Orthorhombic Ti5Co from first principles

Ti5Co was derived from Nb5Ru (Cmmm) by replacing Nb by Ti, then replacing Ru by Co.

How was it computed?
The geometry is from r2SCAN (our DFT code, 500 eV cutoff) under symmetry constraints. Values from the hybrid HSE06 (our DFT code) and PBEsol (our DFT code) follow a separate relaxation.

Computing times, on virtual CPUs of a shared AMD EPYC server
Method | k-points | One run
r2SCAN (our DFT code) | 10×10×13 | 89 s on 1 CPU
PBEsol (our DFT code) | 10×10×13 | 61 s on 1 CPU
r2SCAN (our DFT code, second run) | 10×10×13 | 68 s on 1 CPU
HSE06 (our DFT code) | 8×8×11 | 52 s on 8 CPUs
RPA@r2SCAN (VASP) | n/a | not given
One run is the wall time to compute the 6-atom cell from scratch, at fixed geometry with those k-points, plus any analysis of its bands, orbitals and charges, which differs between methods. The RPA's time for a cell covers about twenty starts of its program, on the primitive cell and several k-meshes, which count as one run.

The properties listed below are for a state with no moment on Co. HSE06 tends to make a metal's bands too wide and its moments too large, so a GGA is often nearer to measurement. The density of states is a broadened average over interpolated bands, and can be 20% or more from the value at the Fermi level itself.

Where are the atoms?
data_Ti5Co
_symmetry_space_group_name_H-M 'Cmmm'
_symmetry_Int_Tables_number 65
_cell_length_a 4.456
_cell_length_b 13.711
_cell_length_c 3.071
_cell_angle_alpha 90
_cell_angle_beta 90
_cell_angle_gamma 90
loop_
_atom_site_label
_atom_site_fract_x
_atom_site_fract_y
_atom_site_fract_z
Ti1 0 0 0
Ti2 0 0.3579 0
Ti3 0 0.1796 0.5
Co1 0 0.5 0.5

What does the calculation predict?
Property | r2SCAN | HSE06 | PBEsol
Formation energy (eV/atom) | −0.076 | 0.002 | −0.125
Volume per atom (Å³) | 15.64 | 15.56 | 15.16
Bulk modulus (GPa) | n/a | n/a | 132
Density of states at E_F (states/eV per atom) | 1.18 | 0.77 | 1.35
Shear modulus (GPa) | n/a | n/a | 45
Debye temperature from elasticity (K) | n/a | n/a | 390

It has no band gap in r2SCAN, and the states at the Fermi level are mainly Ti d. It has none in HSE06 either.

What is known of its stability?
At 0 K, r2SCAN finds no imaginary vibration at the zone centre. The RPA's numerical error is about 5 meV per atom in a crystal with a clear gap and 15 in one without, or at times three times that, so it doesn't resolve smaller differences. Its formation energies count from magnetic elements whose own energies can be 0.1 to 0.2 eV per atom off. In RPA@r2SCAN (VASP), at the r2SCAN geometry, this crystal's formation energy from the elements is −0.070 eV/atom.